Magnetic moments of NdNiIn4 (Cmcm)

The starting structure is Materials Project mp-1103113.

Method
VASP relaxed the atoms and the lattice in PBE, with PBE PAW potentials (Ni_pv, In_d, Nd_3), a 520 eV cutoff, Gaussian smearing of 0.1 eV and 6×6×4 k-points along the computed cell's own vectors. The spins are collinear and spin–orbit coupling is left out, so no moment has an orbital part. An atom's moment is the part within a sphere round it, so the atoms' moments needn't add up to the cell's.

Computing times, on virtual CPUs of a shared server
Method | k-points | Work | Runs | Total CPU time
PBE (VASP) | 6×6×4 | 1 cell of 12 atoms, relaxed | 6 | 9.7 h
A total includes any relaxation, mostly from another method's geometry, and further runs for band edges, spin states, other properties or references, whose cells and meshes can differ.

The 4f electrons of Nd are frozen in the core, as in Nd³⁺, so no computed moment includes theirs. By Hund's rules the free ion has 3.27 μB, from spin and orbit together, and a crystal's field can lower that. The PBE formation energy is against the pure elements, each relaxed by the same method, and has no fitted corrections. In a test on known compounds, such values lay typically 0.05 eV per atom from measured enthalpies, and over 0.18 in one case of ten. It doesn't show whether the crystal is stable against other compounds.

Structure
The crystal is orthorhombic (Cmcm). Its 12-atom cell in fractional coordinates:
a, b, c = 8.723, 8.723, 7.288 Å; α, β, γ = 90°, 90°, 150.23°
Ni 0.2261 0.7739 0.75
Ni 0.7739 0.2261 0.25
In 0.5 0.5 0
In 0.5 0.5 0.5
In 0.0738 0.9262 0.75
In 0.9262 0.0738 0.25
In 0.6882 0.3118 0.9518
In 0.3118 0.6882 0.0482
In 0.6882 0.3118 0.5482
In 0.3118 0.6882 0.4518
Nd 0.8809 0.1191 0.75
Nd 0.1191 0.8809 0.25

Spin moments in μB, without the 4f electrons of Nd, in the same order of atoms:
PBE: 0.00 0.00 0.00 0.00 0.00 0.00 0.00 0.00 0.00 0.00 0.00 0.00

Results
Net spin moment of the 12-atom cell, without the 4f electrons of Nd: PBE gives 0.00 μB
Formation energy: PBE gives −0.367 eV/atom
Volume: PBE gives 22.95 Å³ per atom

In PBE the state given has no atom with a moment of 0.1 μB or more, and no gap or one of under 0.1 eV. Its spins started with sizes of 1.5 μB on Ni. The crystal was first relaxed from a start with parallel spins, and two other patterns of signs were then tried at that geometry. Both ended with much the same moments as the first. An order that wasn't tried may lie lower. The relaxation kept the symmetry of the atoms and their starting spins. Any distortions of under 0.02 Å were then averaged out.